CuSbCl4 (P2/m)

This crystal was derived from CuInI4 (P2/m; itself made from PbI2 by substitution) by replacing I by Cl, then replacing In by Al, then replacing Al by Sb.

How was it computed?
PBE+D3(BJ): plane-wave DFT, gave the structure
PBE0+D4: hybrid DFT, at the PBE+D3(BJ) geometry

Computing times, on virtual CPUs of a shared Intel Xeon (Granite Rapids) server
Method | k-points | One run
PBE+D3(BJ) | 5×8×4 | 77 s on 1 CPU
r2SCAN+D3(BJ)-ATM+SOC | 5×8×4 | 8.3 min on 1 CPU
PBE0+D4 | 3×4×3 | 3.2 min on 1 CPU
One run is the wall time to compute the 6-atom cell from scratch, at fixed geometry with those k-points, plus any analysis of its bands, orbitals and charges, which differs between methods.

A machine-learned potential finds that this structure, once disturbed, distorts and gains at least 54 meV per atom.

What does the calculation predict?
Property | PBE+D3(BJ) | PBE0+D4
Band gap (eV) | 0.64 | 2.87
Formation energy (eV/atom) | −0.698 | n/a
Volume per atom (Å³) | 24.70 | n/a
Harmonic-mean electron mass (m_e) | 0.784 | n/a
Highest TO phonon at Γ (cm⁻¹) | 250 | n/a

In PBE+D3(BJ) the gap is direct; the valence edge is mainly Cu d; the conduction edge is mainly Sb p.

What is known of its stability?
At 0 K, PBE+D3(BJ) finds it unstable, with imaginary vibration at the zone centre (down to 84i cm⁻¹).

Where are the atoms?
The crystal is monoclinic (P2/m). Its primitive cell in JSON:
{"lattice_angstrom": [[5.9167, 0.0, -0.155], [0.0, -3.7596, 0.0], [0.3961, 0.0, -6.6724]], "species": ["Cu", "Sb", "Cl", "Cl", "Cl", "Cl"], "fractional": [[0.0, 0.5, 0.5], [0.0, 0.0, 0.0], [0.2782, 0.5, 0.8284], [0.7847, 0.0, 0.6679], [0.2153, 0.0, 0.3321], [0.7218, 0.5, 0.1716]]}

Cu has 6 Cl at 2.48 to 2.85 Å; Sb has 6 Cl at 2.65 to 2.69 Å.